Ti4InC2S (P-6m2)

This crystal was built from Ti4InN2S (P-6m2) by replacing N by C.

How was it computed?
Structure relaxed by r2SCAN in our DFT code. Relaxed separately: PBEsol (our DFT code) and the machine-learned potential SevenNet-l3i5.

Computing times, on virtual CPUs of a shared AMD EPYC server
Method | k-points | One run
r2SCAN (our DFT code) | 14×14×3 | 53 s on 1 CPU
PBEsol (our DFT code) | 14×14×3 | 29 s on 1 CPU
MS0 (VASP) | 14×14×3 | not given
r2SCAN+rVV10 (our DFT code) | 14×14×3 | 34 s on 1 CPU
HSE06 (our DFT code) | 11×11×3 | 55 s on 4 CPUs
SevenNet-l3i5 | n/a | under 1 s on 1 CPU
PBEsol+DMFT (w2dynamics) | 18×18×4 | not given
One run is the wall time to compute the 8-atom cell from scratch, at fixed geometry with those k-points, plus any analysis of its bands, orbitals and charges, which differs between methods. DMFT's k-points and times are for primitive cells, which can have fewer atoms, and one run covers its bands and all the iterations of its loop.

The formation energy's elemental references include diamond-cubic C and the S8 molecule. The resistivity is only the part that phonons cause in a perfect, ordered crystal, by the Boltzmann equation with harmonic phonons and no thermal expansion. In tests, half of 74 compounds measured 1.1 to 2 times r2SCAN's value, or 1.2 to 2.1 times PBEsol's, in part from their defects. A quarter measured more, carbides often several times as much, and a few about a third less than was computed. The mean over directions is the inverse of the mean conductivity, and is near a polycrystal's value.

Where are the atoms?
The crystal is hexagonal (P-6m2). Its primitive cell in extended XYZ format, in Å:
8
Lattice="3.1654 0 0 -1.5827 2.7413 0 0 0 12.6755" pbc="T T T"
C 1.583 0.914 3.491
C 1.583 0.914 9.184
S 0 1.828 6.338
Ti 0 0 4.637
Ti 0 0 8.038
Ti 0 1.828 2.411
Ti 0 1.828 10.264
In 0 0 0

What does the calculation predict?
Formation energy (eV/atom): r2SCAN gives −1.153, PBEsol gives −1.087, SevenNet-l3i5 gives −1.042
Volume per atom (Å³): r2SCAN gives 13.75, PBEsol gives 13.39, SevenNet-l3i5 gives 13.86
Resistivity from phonons at 300 K (mean over directions), in μΩ cm: r2SCAN gives 17.6, PBEsol gives 17.0
Bulk modulus (GPa): PBEsol gives 160, SevenNet-l3i5 gives 147

It has no band gap in r2SCAN, and the states at the Fermi level are mainly Ti d. It has none in HSE06 either. Dynamical mean-field theory (PBEsol+DMFT in w2dynamics; U = 4.6 eV and J = 0.57 eV on Ti d; a static U of 3 eV on S p) describes the paramagnet at 600 K. Such results depend on U and J, and some true Mott insulators stay metals. The paramagnet is a Fermi liquid. It has a mass enhancement of 1.2 and no large unscreened d moment.

What is known of its stability?
At 0 K, r2SCAN finds no imaginary vibration in a supercell of 400 atoms.